Computed properties of WV3N4 (Cmm2)

This crystal was derived from WMo3N4 (Cmm2; itself made from MoN by substitution) by replacing Mo by V.

PBEsol: plane-wave DFT (our DFT code), gave the structure
HSE06: hybrid DFT (our DFT code), relaxed for itself
HSE12+SOC: hybrid DFT (our DFT code), relaxed for itself

Computing times, on virtual CPUs of a shared AMD EPYC server
Method | k-points | One run
PBEsol (our DFT code) | 10×10×8 | 51 s on 1 CPU
r2SCAN (our DFT code) | 10×10×8 | 72 s on 1 CPU
OFR2 (VASP) | 10×10×8 | not given
HSE06 (our DFT code) | 8×8×7 | 56 s on 4 CPUs
HSE12+SOC (our DFT code) | 8×8×7 | 2.5 min on 16 CPUs
One run is the wall time to compute the 8-atom cell from scratch, at fixed geometry with those k-points, plus any analysis of its bands, orbitals and charges, which differs between methods.

The resistivity is only the part that phonons cause in a perfect, ordered crystal, by the Boltzmann equation with harmonic phonons and no thermal expansion. In tests, half of 74 compounds measured 1.1 to 2 times r2SCAN's value, or 1.2 to 2.1 times PBEsol's, in part from their defects. A quarter measured more, carbides often several times as much, and a few about a third less than was computed. Spin-orbit coupling is left out, and can matter with W: in tests with Ta, W, Re, Ir and Pt, leaving it out put the resistivity 4 to 36% low. The mean over directions is the inverse of the mean conductivity, and is near a polycrystal's value. HSE06 tends to make a metal's bands too wide and its moments too large, so a GGA is often nearer to measurement. HSE12+SOC tends to make a metal's bands too wide and its moments too large, so a GGA is often nearer to measurement. HSE12 is a refit of the screened hybrid HSE06, with more exact exchange.

data_WV3N4
_symmetry_space_group_name_H-M 'Cmm2'
_symmetry_Int_Tables_number 35
_cell_length_a 5.344
_cell_length_b 5.514
_cell_length_c 4.771
_cell_angle_alpha 90
_cell_angle_beta 90
_cell_angle_gamma 90
loop_
_atom_site_label
_atom_site_fract_x
_atom_site_fract_y
_atom_site_fract_z
N1 0.25 0.25 0.3296
N2 0.2486 0 0.8368
V1 0 0.2484 0.9986
V2 0 0 0.5014
W1 0 0.5 0.5018

At 0 K, PBEsol finds no imaginary vibration in a supercell of 216 atoms.

Formation energy (eV/atom): PBEsol gives −1.181, HSE06 gives −1.082
Volume per atom (Å³): PBEsol gives 8.79, HSE06 gives 8.74, HSE12+SOC gives 8.68
Resistivity from phonons at 300 K (mean over directions), in μΩ cm: PBEsol gives 9.4
Bulk modulus (GPa): PBEsol gives 374

It has no band gap in PBEsol, and the states at the Fermi level are mainly V d. It has none in HSE06 or HSE12+SOC either.